Relaxed structures: HfVN2

One point defect at a time was put into HfVN2: V vacancy; Hf interstitial; H interstitial. The perfect cell has 32 atoms. Its lattice was held, and the atoms relaxed.

A neutral V vacancy in HfVN2 (P-6m2), 32-atom cell, spin-polarized, relaxed in r2SCAN:
{"group": "P-6m2", "cell": {"a": 7.157, "c": 8.646}, "sites": [["Hf", "2i", "2/3", "1/3", 0.25], ["Hf", "6n", 0.165, 0.3301, 0.2564], ["N", "1e", "2/3", "1/3", 0], ["N", "1f", "2/3", "1/3", 0.5], ["N", "2g", 0, 0, 0.2445], ["N", "3j", 0.1651, 0.3302, 0], ["N", "3k", 0.1914, 0.3828, 0.5], ["N", "6n", 0.0005, 0.5003, 0.2499], ["V", "1a", 0, 0, 0], ["V", "3j", 0.0042, 0.5021, 0], ["V", "3k", 0.5016, 0.0033, 0.5]]}

A neutral V vacancy in HfVN2 (P-6m2), 32-atom cell, spin-polarized, relaxed in PBEsol:
{"group": "P-6m2", "cell": {"a": 7.128, "c": 8.57}, "sites": [["Hf", "2i", "2/3", "1/3", 0.2499], ["Hf", "6n", 0.1649, 0.3298, 0.2531], ["N", "1e", "2/3", "1/3", 0], ["N", "1f", "2/3", "1/3", 0.5], ["N", "2g", 0, 0, 0.2482], ["N", "3j", 0.163, 0.326, 0], ["N", "3k", 0.1967, 0.3935, 0.5], ["N", "6n", 0.5002, 0.0005, 0.2494], ["V", "1a", 0, 0, 0], ["V", "3j", 0.0081, 0.504, 0], ["V", "3k", 0.5002, 0.0004, 0.5]]}

A neutral Hf interstitial in HfVN2 (P-6m2), 32-atom cell, relaxed in r2SCAN:
{"group": "P3m1", "cell": {"a": 7.157, "c": 8.646}, "sites": [["Hf", "1a", 0, 0, 0.0539], ["Hf", "1b", "1/3", "2/3", 0.2211], ["Hf", "1b", "1/3", "2/3", 0.7097], ["Hf", "3d", 0.3308, 0.1654, 0.7288], ["Hf", "3d", 0.3498, 0.1749, 0.2406], ["N", "1b", "1/3", "2/3", 0.4658], ["N", "1b", "1/3", "2/3", 0.9693], ["N", "1c", "2/3", "1/3", 0.2265], ["N", "1c", "2/3", "1/3", 0.7279], ["N", "3d", 0.1602, 0.3204, 0.2132], ["N", "3d", 0.1684, 0.3367, 0.7137], ["N", "3d", 0.3306, 0.1653, 0.4821], ["N", "3d", 0.3382, 0.1691, 0.9795], ["V", "1c", "2/3", "1/3", 0.4808], ["V", "1c", "2/3", "1/3", 0.9725], ["V", "3d", 0.1673, 0.3347, 0.4733], ["V", "3d", 0.1849, 0.3698, 0.9516]]}

A neutral Hf interstitial in HfVN2 (P-6m2), 32-atom cell, relaxed in PBEsol:
{"group": "P3m1", "cell": {"a": 7.128, "c": 8.57}, "sites": [["Hf", "1a", 0, 0, 0.0548], ["Hf", "1b", "1/3", "2/3", 0.2202], ["Hf", "1b", "1/3", "2/3", 0.7088], ["Hf", "3d", 0.3309, 0.1654, 0.7288], ["Hf", "3d", 0.3502, 0.1751, 0.2395], ["N", "1b", "1/3", "2/3", 0.4651], ["N", "1b", "1/3", "2/3", 0.9678], ["N", "1c", "2/3", "1/3", 0.2282], ["N", "1c", "2/3", "1/3", 0.7293], ["N", "3d", 0.16, 0.32, 0.2126], ["N", "3d", 0.1683, 0.3366, 0.7139], ["N", "3d", 0.3318, 0.1659, 0.4821], ["N", "3d", 0.3381, 0.169, 0.9796], ["V", "1c", "2/3", "1/3", 0.4821], ["V", "1c", "2/3", "1/3", 0.9738], ["V", "3d", 0.1663, 0.3325, 0.4736], ["V", "3d", 0.1852, 0.3704, 0.9519]]}

A neutral H interstitial in HfVN2 (P-6m2), 32-atom cell, relaxed in r2SCAN:
{"group": "P3m1", "cell": {"a": 7.157, "c": 8.646}, "sites": [["H", "1a", 0, 0, 0.0545], ["Hf", "1b", "1/3", "2/3", 0.2164], ["Hf", "1b", "1/3", "2/3", 0.7302], ["Hf", "3d", 0.3315, 0.1657, 0.2233], ["Hf", "3d", 0.3318, 0.1659, 0.721], ["N", "1b", "1/3", "2/3", 0.4733], ["N", "1b", "1/3", "2/3", 0.9728], ["N", "1c", "2/3", "1/3", 0.2235], ["N", "1c", "2/3", "1/3", 0.7198], ["N", "3d", 0.1676, 0.3352, 0.7229], ["N", "3d", 0.1683, 0.3367, 0.2234], ["N", "3d", 0.3336, 0.1668, 0.472], ["N", "3d", 0.3493, 0.1746, 0.9713], ["V", "1c", "2/3", "1/3", 0.4709], ["V", "1c", "2/3", "1/3", 0.9723], ["V", "3d", 0.1536, 0.3073, 0.9743], ["V", "3d", 0.1677, 0.3353, 0.4726]]}

A neutral H interstitial in HfVN2 (P-6m2), 32-atom cell, relaxed in PBEsol:
{"group": "P3m1", "cell": {"a": 7.128, "c": 8.57}, "sites": [["H", "1a", 0, 0, 0.0572], ["Hf", "1b", "1/3", "2/3", 0.218], ["Hf", "1b", "1/3", "2/3", 0.7284], ["Hf", "3d", 0.3313, 0.1657, 0.2232], ["Hf", "3d", 0.3322, 0.1661, 0.7208], ["N", "1b", "1/3", "2/3", 0.4732], ["N", "1b", "1/3", "2/3", 0.9728], ["N", "1c", "2/3", "1/3", 0.2234], ["N", "1c", "2/3", "1/3", 0.7197], ["N", "3d", 0.1675, 0.335, 0.723], ["N", "3d", 0.1683, 0.3367, 0.2233], ["N", "3d", 0.3325, 0.1663, 0.472], ["N", "3d", 0.3473, 0.1736, 0.9713], ["V", "1c", "2/3", "1/3", 0.4703], ["V", "1c", "2/3", "1/3", 0.973], ["V", "3d", 0.1553, 0.3106, 0.9737], ["V", "3d", 0.1678, 0.3355, 0.4728]]}
